Relaxed structures: Sr4RuMnO8

In Sr4RuMnO8, one O atom in 16 (next to 1 Mn) was replaced by N or S. All runs used one cell of 28 atoms, in which the atoms and the lattice relaxed.

Sr4RuMnO8 (Cmmm), spin-polarized, not the ground state, relaxed in r2SCAN:
{"group": "Cmmm", "cell": {"a": 5.517, "b": 12.391, "c": 5.517}, "sites": [["Mn", "2a", 0, 0, 0], ["O", "4i", 0, 0.156, 0], ["O", "4j", 0, 0.3405, 0.5], ["O", "8o", 0.247, 0, 0.2469], ["Ru", "2c", 0, 0.5, 0.5], ["Sr", "4i", 0, 0.3562, 0], ["Sr", "4j", 0, 0.1416, 0.5]]}

Sr4RuMnO8 (Cmmm), spin-polarized, not the ground state, relaxed in PBEsol:
{"group": "Cmmm", "cell": {"a": 5.438, "b": 12.359, "c": 5.443}, "sites": [["Mn", "2a", 0, 0, 0], ["O", "4i", 0, 0.1563, 0], ["O", "4j", 0, 0.3391, 0.5], ["O", "8o", 0.2457, 0, 0.2448], ["Ru", "2c", 0, 0.5, 0.5], ["Sr", "4i", 0, 0.3556, 0], ["Sr", "4j", 0, 0.1424, 0.5]]}

N substituting for O (next to 1 Mn) in Sr4RuMnO8 (Cmmm), 1 in 16, spin-polarized, not the ground state, relaxed in r2SCAN:
28
Lattice="2.7363 -6.2789 0 5.4699 -0.0012 5.4673 -5.4699 0.0012 5.4673" pbc="T T T"
O -1.35 -0.01 1.356
O 1.351 -0.032 1.353
Ru 0.001 -6.27 2.734
Sr 2.736 -4.473 2.742
Sr -0.001 -1.799 2.684
O 0.003 -4.288 2.756
O 2.733 -1.987 2.758
O 4.086 -6.264 4.111
O -1.352 -0.011 4.114
Mn -2.732 -6.155 5.467
Sr 5.466 -4.458 5.467
Sr 0.012 -4.438 5.467
N -2.717 -4.341 5.467
O 2.716 -4.346 5.467
O 5.44 -2.044 5.467
O 0.026 -1.924 5.467
Sr -2.782 -1.818 5.467
Sr 2.787 -1.82 5.467
Mn 0.001 -0.013 5.467
O 4.086 -6.264 6.824
O -1.352 -0.011 6.82
Ru 0.001 -6.27 8.2
Sr 2.736 -4.473 8.192
O 0.003 -4.288 8.179
O 2.733 -1.987 8.177
Sr -0.001 -1.799 8.251
O -1.35 -0.01 9.578
O 1.351 -0.032 9.581

N substituting for O (next to 1 Mn) in Sr4RuMnO8 (Cmmm), 1 in 16, spin-polarized, not the ground state, relaxed in PBEsol:
28
Lattice="2.7192 -6.2239 0 5.4365 -0.0009 5.4343 -5.4365 0.0009 5.4343" pbc="T T T"
O -1.335 -0.018 1.341
O 1.338 -0.035 1.338
Ru 0.001 -6.216 2.717
Sr 2.718 -4.441 2.741
O 0.002 -4.241 2.737
O 2.716 -1.981 2.738
Sr 0 -1.778 2.661
O 4.052 -6.207 4.093
O -1.338 -0.007 4.098
O 4.102 -0.019 4.093
Mn -2.715 -6.068 5.434
Sr 0.028 -4.405 5.434
Sr 5.416 -4.428 5.434
N -2.702 -4.306 5.434
O 2.701 -4.298 5.434
O 5.413 -2.038 5.434
O 0.023 -1.919 5.434
Sr -2.773 -1.783 5.434
Sr 2.776 -1.795 5.434
Mn 0.001 -0.021 5.434
O 4.052 -6.207 6.776
O -1.338 -0.007 6.77
Sr 2.718 -4.441 8.127
O 0.002 -4.241 8.131
O 2.716 -1.981 8.13
Ru 0.001 -6.216 8.151
Sr 0 -1.778 8.208
O 1.338 -0.035 9.531

S substituting for O (next to 1 Mn) in Sr4RuMnO8 (Cmmm), 1 in 16, spin-polarized, not the ground state, relaxed in r2SCAN:
28
Lattice="2.7733 -6.3581 0 5.5586 0.0055 5.5541 -5.5586 -0.0055 5.5541" pbc="T T T"
O 1.351 -0.074 1.399
O -0.003 -4.38 2.799
Sr -0.002 -1.826 2.789
Ru 2.777 -0.015 2.795
Sr 2.776 -4.564 2.876
O 2.775 -1.989 2.851
O 4.151 -6.33 4.183
O -1.36 -0.001 4.166
O 4.176 -0.037 4.18
Sr 0.121 -4.496 5.554
Sr 5.457 -4.538 5.554
O 2.762 -4.384 5.554
S -2.766 -4.208 5.554
O 5.471 -2.028 5.554
O 0.071 -1.933 5.554
Sr 2.77 -1.807 5.554
Sr -2.756 -1.559 5.554
Mn 5.533 -0.154 5.554
Mn 0.023 -0.02 5.554
O 4.151 -6.33 6.925
O -1.36 -0.001 6.942
O 4.176 -0.037 6.928
Sr 2.776 -4.564 8.232
O -0.003 -4.38 8.309
O 2.775 -1.989 8.257
Sr -0.002 -1.826 8.32
Ru 2.777 -0.015 8.313
O 1.351 -0.074 9.709

S substituting for O (next to 1 Mn) in Sr4RuMnO8 (Cmmm), 1 in 16, spin-polarized, not the ground state, relaxed in PBEsol:
28
Lattice="2.7385 -6.3204 0 5.4904 0.0061 5.4858 -5.4904 -0.0061 5.4858" pbc="T T T"
O 1.327 -0.074 1.372
Sr 2.743 -4.528 2.846
O -0.009 -4.338 2.763
O 2.747 -1.995 2.812
Sr -0.004 -1.822 2.754
Ru 2.744 -0.014 2.759
O 1.405 -6.312 4.129
O 4.086 -6.296 4.144
O 4.135 -0.031 4.136
Sr 0.123 -4.471 5.486
Sr 5.384 -4.509 5.486
O 2.732 -4.345 5.486
S -2.734 -4.193 5.486
O 5.408 -2.017 5.486
O 0.058 -1.931 5.486
Sr 2.736 -1.799 5.486
Sr -2.718 -1.562 5.486
Mn 5.467 -0.146 5.486
Mn 0.022 -0.025 5.486
O 1.405 -6.312 6.843
O 4.086 -6.296 6.828
O 4.135 -0.031 6.836
Sr 2.743 -4.528 8.125
O -0.009 -4.338 8.208
O 2.747 -1.995 8.159
Sr -0.004 -1.822 8.217
Ru 2.744 -0.014 8.213
O 1.327 -0.074 9.599
